Orthorhombic PrCo10Pb3C from first principles

The starting structure is that of LaFe10Ga3C (Fmm2), with La replaced by Pr, Fe replaced by Co, and Ga replaced by Pb.

Method
VASP relaxed the atoms and the lattice in PBE, with PBE PAW potentials (C, Co, Pr_3, Pb_d), a 520 eV cutoff, Gaussian smearing of 0.1 eV and 4×4×4 k-points along the computed cell's own vectors. The spins are collinear and spin–orbit coupling is left out, so no moment has an orbital part. An atom's moment is the part within a sphere round it, so the atoms' moments needn't add up to the cell's. In a test, such moments on V to Ni lay typically 0.2 to 0.4 μB from measured ordered moments.

Computing times, on virtual CPUs of a shared server
Method | k-points | Work | Runs | Total CPU time
PBE (VASP) | 4×4×4 | 1 cell of 30 atoms, relaxed | 2 | 5.4 h
A total includes any relaxation, mostly from another method's geometry, and further runs for band edges, spin states, other properties or references, whose cells and meshes can differ.

The 4f electrons of Pr are frozen in the core, as in Pr³⁺, so no computed moment includes theirs. By Hund's rules the free ion has 3.2 μB, from spin and orbit together, and a crystal's field can lower that. The PBE formation energy is against the pure elements, each relaxed by the same method, and has no fitted corrections. In a test on known compounds, such values lay typically 0.05 eV per atom from measured enthalpies, and over 0.18 in one case of ten.

Structure
The crystal is orthorhombic (Fmm2). Its 30-atom cell in fractional coordinates:
a, b, c = 8.583, 8.563, 8.495 Å; α, β, γ = 60.42°, 60.18°, 59.4°
C 0.9929 0.9929 0.5071
C 0.4929 0.4929 0.0071
Co 0.7018 0.2801 0.951
Co 0.2801 0.7018 0.0671
Co 0.1977 0.7856 0.5764
Co 0.7856 0.1977 0.4403
Co 0.4236 0.5597 0.8023
Co 0.5597 0.4236 0.2144
Co 0.049 0.9329 0.2982
Co 0.9329 0.049 0.7199
Co 0.9984 0.9984 0.0016
Co 0.4998 0.4998 0.5002
Co 0.7978 0.5852 0.2022
Co 0.5852 0.7978 0.4148
Co 0.2717 0.0643 0.9357
Co 0.0643 0.2717 0.7283
Co 0.205 0.4589 0.795
Co 0.4589 0.205 0.5411
Co 0.7362 0.9314 0.0686
Co 0.9314 0.7362 0.2638
Co 0.0564 0.7087 0.9436
Co 0.7087 0.0564 0.2913
Pr 0.2653 0.2653 0.2347
Pr 0.7653 0.7653 0.7347
Pb 0.546 0.186 0.814
Pb 0.186 0.546 0.454
Pb 0.9368 0.3169 0.0632
Pb 0.3169 0.9368 0.6831
Pb 0.4432 0.8107 0.1893
Pb 0.8107 0.4432 0.5568

Spin moments in μB, without the 4f electrons of Pr, in the same order of atoms:
PBE: −0.05 −0.05 0.78 0.78 0.54 0.54 0.54 0.54 0.78 0.78 1.39 1.20 1.22 1.22 0.95 0.95 1.33 1.33 1.36 1.36 1.79 1.79 −0.09 −0.09 −0.03 −0.03 −0.03 −0.03 −0.05 −0.05

Results
Property | Method and value
Net spin moment of the 30-atom cell, without the 4f electrons of Pr | PBE gives 19.94 μB
Formation energy | PBE gives 0.171 eV/atom
Volume | PBE gives 14.71 Å³ per atom

In PBE the state given has parallel spins, and no gap or one of under 0.1 eV. Its spins started with sizes of 2.5 μB on Co. The crystal was relaxed from a start with parallel spins. No other order was tried, so the true one is left open. The relaxation kept the symmetry of the atoms and their starting spins. Any distortions of under 0.02 Å were then averaged out.

As the formation energy is positive, the crystal is unstable against its elements in this method.